Relaxed structures: SiO2

In SiO2, every O atom was replaced by S or Se. Each began in the structure of SiO2, and the atoms and the lattice relaxed within its symmetry.

SiO2 (C2221), relaxed in TPSS (VASP):
{"group": "C222_1", "cell": {"a": 5.102, "b": 8.948, "c": 8.45}, "sites": [["O", "4a", 0.1384, 0, 0.5], ["O", "4b", 0, 0.1596, 0.75], ["O", "8c", 0.1974, 0.2221, 0.0329], ["Si", "8c", 0.0592, 0.1651, 0.5626]]}

SiO2 (C2221), relaxed in rev-vdW-DF2 (CP2K):
{"group": "C222_1", "cell": {"a": 4.821, "b": 8.776, "c": 8.106}, "sites": [["O", "4a", 0.2382, 0, 0.5], ["O", "4b", 0, 0.1474, 0.75], ["O", "8c", 0.1389, 0.2117, 0.0604], ["Si", "8c", 0.1129, 0.1624, 0.5632]]}

SiS2 (C2221), unstable to distortion according to a learned potential, relaxed in HSE06 (our DFT code):
{"group": "C222_1", "cell": {"a": 5.479, "b": 10.612, "c": 9.983}, "sites": [["S", "4a", 0.1587, 0.5, 0], ["S", "4b", 0, 0.0872, 0.75], ["S", "8c", 0.1386, 0.1854, 0.0928], ["Si", "8c", 0.1254, 0.1584, 0.5621]]}

SiS2 (C2221), unstable to distortion according to a learned potential, relaxed in PBEsol (our DFT code):
{"group": "C222_1", "cell": {"a": 5.368, "b": 10.566, "c": 9.937}, "sites": [["S", "4a", 0.1414, 0.5, 0], ["S", "4b", 0, 0.0835, 0.75], ["S", "8c", 0.1326, 0.1836, 0.0966], ["Si", "8c", 0.1319, 0.1575, 0.5623]]}

SiS2 (C2221), unstable to distortion according to a learned potential, relaxed in rev-vdW-DF2 (CP2K):
{"group": "C222_1", "cell": {"a": 5.287, "b": 10.718, "c": 9.968}, "sites": [["S", "4a", 0.129, 0.5, 0], ["S", "4b", 0, 0.0823, 0.75], ["S", "8c", 0.1239, 0.1857, 0.0991], ["Si", "8c", 0.139, 0.1564, 0.5628]]}

SiSe2 (C2221), relaxed in HSE06 (our DFT code):
{"group": "C222_1", "cell": {"a": 5.773, "b": 11.282, "c": 10.653}, "sites": [["Se", "4a", 0.1525, 0.5, 0], ["Se", "4b", 0, 0.081, 0.75], ["Se", "8c", 0.1387, 0.1842, 0.0966], ["Si", "8c", 0.1234, 0.1583, 0.5622]]}

SiSe2 (C2221), relaxed in PBEsol (our DFT code):
{"group": "C222_1", "cell": {"a": 5.62, "b": 11.233, "c": 10.608}, "sites": [["Se", "4a", 0.1309, 0.5, 0], ["Se", "4b", 0, 0.0771, 0.75], ["Se", "8c", 0.131, 0.1825, 0.1007], ["Si", "8c", 0.1317, 0.1568, 0.5624]]}

SiSe2 (C2221), relaxed in TPSS (VASP):
{"group": "C222_1", "cell": {"a": 5.837, "b": 11.302, "c": 10.766}, "sites": [["Se", "4a", 0.1548, 0.5, 0], ["Se", "4b", 0, 0.0805, 0.75], ["Se", "8c", 0.1397, 0.1832, 0.0961], ["Si", "8c", 0.1218, 0.1587, 0.5625]]}

SiSe2 (C2221), relaxed in rev-vdW-DF2 (CP2K):
{"group": "C222_1", "cell": {"a": 5.527, "b": 11.506, "c": 10.742}, "sites": [["Se", "4a", 0.1151, 0.5, 0], ["Se", "4b", 0, 0.0759, 0.75], ["Se", "8c", 0.1178, 0.1857, 0.1035], ["Si", "8c", 0.141, 0.1554, 0.5634]]}
